Tetragonal NbRh4Al5 from first principles

This crystal was modelled from NbNi4Al5 (P4/mmm) by replacing Ni by Rh.

Method
We optimised the atoms and lattice with plane-wave r2SCAN in our DFT code, keeping the symmetry. For comparison we relaxed it with the hybrid HSE06 (our DFT code) and PBEsol (our DFT code).

Computing times, on virtual CPUs of a shared AMD EPYC server
Method | k-points | One run
r2SCAN (our DFT code) | 10×10×2 | 38 s on 1 CPU
PBEsol (our DFT code) | 10×10×2 | 20 s on 1 CPU
SCAN (VASP) | 10×10×2 | not given
HSE06 (our DFT code) | 10×10×2 | 61 s on 4 CPUs
PBEsol+DMFT (w2dynamics) | 12×12×2 | not given
One run is the wall time to compute the 10-atom cell from scratch, at fixed geometry with those k-points, plus any analysis of its bands, orbitals and charges, which differs between methods. DMFT's k-points and times are for primitive cells, which can have fewer atoms, and one run covers its bands and all the iterations of its loop.

The resistivity is only the part that phonons cause in a perfect, ordered crystal, by the Boltzmann equation with harmonic phonons and no thermal expansion. In tests, half of 74 compounds measured 1.1 to 2 times r2SCAN's value, or 1.2 to 2.1 times PBEsol's, in part from their defects. A quarter measured more, carbides often several times as much, and a few about a third less than was computed. The mean over directions is the inverse of the mean conductivity, and is near a polycrystal's value. HSE06 tends to make a metal's bands too wide and its moments too large, so a GGA is often nearer to measurement.

Structure
The crystal is tetragonal (P4/mmm). Its primitive cell in extended XYZ format, in Å:
10
Lattice="2.9585 0 0 0 2.9585 0 0 0 15.8684" pbc="T T T"
Al 1.479 1.479 7.934
Al 1.479 1.479 1.942
Al 1.479 1.479 13.927
Al 1.479 1.479 4.924
Al 1.479 1.479 10.944
Rh 0 0 3.433
Rh 0 0 12.435
Rh 0 0 6.437
Rh 0 0 9.431
Nb 0 0 0

Properties
Property | Method and value
Formation energy (eV/atom) | r2SCAN gives −1.007, HSE06 gives −1.163, PBEsol gives −0.930
Volume per atom (Å³) | r2SCAN gives 13.89, HSE06 gives 13.76, PBEsol gives 13.78
Resistivity from phonons at 300 K (mean over directions), in μΩ cm | r2SCAN gives 11.8, PBEsol gives 12.2
Bulk modulus (GPa) | HSE06 gives 200, PBEsol gives 196

It has no band gap in r2SCAN. It has none in HSE06 either. Dynamical mean-field theory (PBEsol+DMFT in w2dynamics; U = 3 eV and J = 0.48 eV on Nb d; U = 4.5 eV and J = 0.67 eV on Rh d) describes the paramagnet at 600 K. Such results depend on U and J. The paramagnet is a Fermi liquid. It has a mass enhancement of 1.1 and no large unscreened d moment.

Stability
At 0 K, r2SCAN finds no imaginary vibration in a supercell of 500 atoms.